Relaxed structures: TaSi4C5

In TaSi4C5, one C atom in 20 (site 3 of 5) was replaced by B, N or As. All runs used one cell of 40 atoms, in which the atoms and the lattice relaxed.

As substituting for C (site 3 of 5) in TaSi4C5 (P3m1), 1 in 20, relaxed in r2SCAN (VASP):
{"group": "P3m1", "cell": {"a": 6.308, "c": 13.317}, "sites": [["As", "1a", 0, 0, 0.1497], ["C", "1a", 0, 0, 0.7468], ["C", "1b", "1/3", "2/3", 0.5518], ["C", "1b", "1/3", "2/3", 0.9265], ["C", "1c", "2/3", "1/3", 0.3618], ["C", "3d", 0.0009, 0.5004, 0.7381], ["C", "3d", 0.1679, 0.3358, 0.3638], ["C", "3d", 0.3324, 0.1662, 0.551], ["C", "3d", 0.3627, 0.1814, 0.9255], ["C", "3d", 0.5008, 0.0016, 0.1708], ["Si", "1a", 0, 0, 0.598], ["Si", "1b", "1/3", "2/3", 0.4108], ["Si", "1b", "1/3", "2/3", 0.7853], ["Si", "1c", "2/3", "1/3", 0.2157], ["Si", "3d", 0, 0.5, 0.596], ["Si", "3d", 0.1845, 0.3691, 0.2217], ["Si", "3d", 0.3337, 0.1669, 0.4072], ["Si", "3d", 0.3436, 0.1718, 0.7859], ["Ta", "1a", 0, 0, 0.9617], ["Ta", "3d", 0.0086, 0.5043, 0.0039]]}

As substituting for C (site 3 of 5) in TaSi4C5 (P3m1), 1 in 20, relaxed in PBEsol (VASP):
{"group": "P3m1", "cell": {"a": 6.297, "c": 13.304}, "sites": [["As", "1a", 0, 0, 0.1474], ["C", "1a", 0, 0, 0.748], ["C", "1b", "1/3", "2/3", 0.5517], ["C", "1b", "1/3", "2/3", 0.9257], ["C", "1c", "2/3", "1/3", 0.3621], ["C", "3d", 0.0009, 0.5004, 0.7382], ["C", "3d", 0.1677, 0.3353, 0.3637], ["C", "3d", 0.3321, 0.1661, 0.5512], ["C", "3d", 0.3648, 0.1824, 0.9265], ["C", "3d", 0.5015, 0.0031, 0.1699], ["Si", "1a", 0, 0, 0.5986], ["Si", "1b", "1/3", "2/3", 0.4104], ["Si", "1b", "1/3", "2/3", 0.785], ["Si", "1c", "2/3", "1/3", 0.2159], ["Si", "3d", 0.1852, 0.3704, 0.2216], ["Si", "3d", 0.3334, 0.1667, 0.4071], ["Si", "3d", 0.3442, 0.1721, 0.7863], ["Si", "3d", 0.5, 0.0001, 0.5959], ["Ta", "1a", 0, 0, 0.96], ["Ta", "3d", 0.0103, 0.5052, 0.0048]]}
